Relaxed structures: SrAg2BiF8

One point defect at a time was put into SrAg2BiF8: F vacancy (next to 1 Ag, 1 Bi and 1 Sr); Ag vacancy; Ag interstitial. The perfect cell has 36 atoms. Its lattice was held, and the atoms relaxed.

A neutral F vacancy (next to 1 Ag, 1 Bi and 1 Sr) in SrAg2BiF8 (P-1), 36-atom cell, relaxed in r2SCAN:
35
Lattice="-4.4495 -5.5512 0.0361 4.0856 0.6519 7.9618 -7.7505 5.6717 -0.0203" pbc="T T T"
Sr -7.736 5.644 -0.005
F -10.114 -1.293 0.058
F -2.087 -1.351 0.199
Sr -8.158 0.161 0.185
Ag -6.285 -2.61 1.777
F -3.979 1.566 1.915
Ag -5.932 3.064 1.904
F -4.37 -4.009 2.012
Ag -2.282 -2.591 2.014
F -4.312 -1.085 2.139
F -8.112 1.617 2.132
F -7.983 -1.107 2.317
F -0.047 -1.138 2.267
Bi -4.043 0.463 3.809
F -5.959 1.736 3.771
F -2.051 1.684 3.78
F -2.368 -3.846 4.006
Bi 0.034 0.385 3.962
F -5.72 4.761 4.026
F -2.122 -0.97 4.139
Bi -8.095 0.405 4.071
F -6.007 -0.787 4.473
F -0.027 2.006 5.734
F -4.021 1.548 5.833
F -7.93 1.892 5.786
F 0.001 -0.804 5.913
Ag -2.167 -2.272 5.967
Ag -1.947 3.241 6.036
Ag -5.872 3.346 6.027
F -3.802 4.674 6.006
F -2.188 -0.724 7.746
F -2.364 -3.516 7.776
Sr -0.014 0.67 7.873
F -2.018 2.131 7.957
F -6.057 2.195 7.963

A neutral F vacancy (next to 1 Ag, 1 Bi and 1 Sr) in SrAg2BiF8 (P-1), 36-atom cell, relaxed in PBEsol:
35
Lattice="-4.4887 -5.5897 0.0007 4.0927 0.7304 7.976 -7.6841 5.6031 0.0003" pbc="T T T"
Sr -7.67 5.571 0.015
F -10.086 -1.382 0.087
F -2.06 -1.371 0.19
Sr -8.143 0.082 0.174
Ag -6.29 -2.662 1.766
F -4.001 1.573 1.872
Ag -5.934 2.995 1.895
F -4.416 -4.042 1.96
Ag -2.327 -2.617 1.979
F -4.231 -1.118 2.142
F -8.138 1.561 2.1
F -7.891 -1.136 2.317
F -0.025 -1.124 2.285
F -5.992 1.714 3.742
F -2.034 1.707 3.744
Bi -4.023 0.467 3.794
F -2.425 -3.852 3.964
Bi 0.054 0.412 3.978
Bi -8.066 0.373 4.069
F -5.633 4.733 4.088
F -2.138 -0.911 4.228
F -5.938 -0.782 4.5
F -0.029 2.017 5.739
F -4.02 1.496 5.824
F -7.929 1.842 5.783
F 0.027 -0.764 5.93
Ag -2.177 -2.245 5.99
Ag -5.802 3.331 6.033
F -3.7 4.667 6.036
Ag -1.883 3.274 6.057
F 2.085 2.076 7.749
F -2.145 -0.717 7.807
Sr 0.011 0.704 7.886
F -2.014 2.122 7.927
F -6.039 2.152 7.912

A neutral Ag vacancy in SrAg2BiF8 (P-1), 36-atom cell, relaxed in r2SCAN:
35
Lattice="-4.4495 -5.5512 0.0361 4.0856 0.6519 7.9618 -7.7505 5.6717 -0.0203" pbc="T T T"
Sr -0.05 -0.053 0.023
Sr -8.126 0.106 0.03
F -6.116 -1.331 0.242
F -5.668 4.247 0.307
F -4.655 -4.07 1.978
Ag -6.29 -2.542 2.004
F -8.013 1.513 2.036
F -4.221 1.637 1.958
Ag -5.916 3.005 2.043
F -4.109 -1.024 2.233
F -8.018 -1.153 2.333
F -7.501 4.497 2.297
F -2.082 1.732 3.741
F -2.405 -4.097 3.891
F -6.163 1.807 3.924
Bi -4.026 0.331 3.964
Bi 0.007 0.374 3.967
Bi -8.167 0.515 3.972
F -5.966 -0.959 4.234
F -2.054 -0.86 4.158
F -5.65 4.604 4.339
F -4.065 1.915 5.744
F -0.128 1.983 5.681
F -0.511 -3.685 5.784
F -0.104 -0.79 5.935
Ag -2.195 -2.226 6.007
F -3.951 -0.817 6.035
Ag -1.783 3.347 5.96
Ag -5.861 3.366 6.048
F -3.391 4.732 6.052
F 2.039 -0.682 7.618
F -6.117 2.024 7.587
F -1.999 2.14 7.696
F -2.447 -3.427 7.823
Sr 0.043 0.645 7.965

A neutral Ag vacancy in SrAg2BiF8 (P-1), 36-atom cell, relaxed in PBEsol:
35
Lattice="-4.4887 -5.5897 0.0007 4.0927 0.7304 7.976 -7.6841 5.6031 0.0003" pbc="T T T"
Sr -8.117 0.038 0.025
Sr -4.023 -0.041 0.009
Sr -0.042 -0.028 0.01
F -6.088 -1.356 0.267
F -5.606 4.212 0.314
F -4.708 -4.106 1.946
F -4.177 1.609 1.949
Ag -6.291 -2.589 2.002
F -8.023 1.44 2.007
Ag -5.889 2.95 2.019
F -4.079 -1.03 2.241
F -7.986 -1.22 2.329
F -7.431 4.455 2.299
F -2.47 -4.109 3.841
F -6.123 1.678 3.829
F -2.075 1.71 3.754
Bi -8.151 0.448 3.95
Bi -4.032 0.331 3.95
Bi 0.026 0.373 3.982
F -5.939 -0.994 4.242
F -2.019 -0.894 4.206
F -5.573 4.566 4.353
F -0.571 -3.651 5.726
F -4.127 1.921 5.745
F -0.12 1.971 5.688
Ag -2.204 -2.203 5.983
F -0.03 -0.787 5.972
Ag -1.74 3.363 5.983
F -3.912 -0.819 6.061
Ag -5.778 3.397 6.114
F -3.333 4.768 6.072
F -6.097 2.04 7.635
F 2.072 -0.561 7.707
F -1.993 2.148 7.691
F -2.48 -3.37 7.754

A neutral Ag interstitial in SrAg2BiF8 (P-1), 36-atom cell, relaxed in r2SCAN:
37
Lattice="-4.4495 -5.5512 0.0361 4.0856 0.6519 7.9618 -7.7505 5.6717 -0.0203" pbc="T T T"
F -2.096 -1.461 0.062
F -6.086 -1.427 0.073
F -10.201 -1.257 0.079
Sr -4.073 -0.005 0.051
Ag -5.989 2.903 1.847
F -8.084 1.591 1.949
F -4.426 -4.021 1.971
Ag -6.307 -2.586 1.956
Ag -10.154 0.242 2.014
F -4.014 1.57 1.991
Ag -2.187 -2.5 2.059
F -0.063 -1.159 2.192
F -8.105 -1.083 2.172
F -4.106 -1.138 2.27
F -6.071 1.732 3.892
F -1.985 1.721 3.863
F -2.359 -3.814 3.991
Bi -4.057 0.423 3.971
F -6.125 -0.855 4.13
F -2.036 -0.876 4.134
Bi -0.092 0.378 4.113
Bi -7.99 0.467 4.086
F -5.758 4.716 4.16
F -3.997 1.939 5.723
F 0.003 1.838 5.791
F -7.988 1.948 5.765
F -4.105 -0.806 5.924
F -3.697 4.805 5.934
Ag -2.216 -2.276 6.025
F -0.077 -0.829 5.98
Ag -1.788 3.368 6.028
Ag -5.867 3.384 6.056
Sr -3.928 0.688 7.834
F 2.013 2.027 7.829
Sr 3.948 0.632 7.886
F -6.044 2.056 7.887
F -1.959 2.082 7.855

A neutral Ag interstitial in SrAg2BiF8 (P-1), 36-atom cell, relaxed in PBEsol:
37
Lattice="-4.4887 -5.5897 0.0007 4.0927 0.7304 7.976 -7.6841 5.6031 0.0003" pbc="T T T"
Sr -4.061 -0.033 0.043
F -6.058 -1.455 0.102
F -2.077 -1.462 0.081
F -10.165 -1.338 0.075
Ag -5.972 2.861 1.839
F -4.485 -4.062 1.94
Ag -6.321 -2.637 1.933
F -8.067 1.54 1.942
Ag -2.205 -2.536 2.039
Ag -10.126 0.145 2.012
F -4.022 1.545 1.976
F -8.06 -1.123 2.169
F -0.059 -1.143 2.206
F -4.053 -1.155 2.266
F -1.994 1.715 3.832
F -6.061 1.694 3.858
F -2.405 -3.825 3.955
Bi -4.046 0.408 3.963
F -6.084 -0.891 4.134
Bi -7.979 0.42 4.073
Bi -0.077 0.39 4.107
F -2.011 -0.881 4.157
F -5.669 4.7 4.2
F -4.015 1.926 5.716
F -7.985 1.909 5.76
F -0.015 1.868 5.787
F -4.061 -0.81 5.941
Ag -2.209 -2.254 6.013
F -0.036 -0.801 6.004
Ag -1.732 3.397 6.048
F -3.606 4.799 5.979
Ag -5.811 3.372 6.088
Sr -3.903 0.702 7.83
F -1.955 2.107 7.849
F 2.017 2.087 7.817
Sr 3.958 0.707 7.898
F -6.027 2.031 7.903
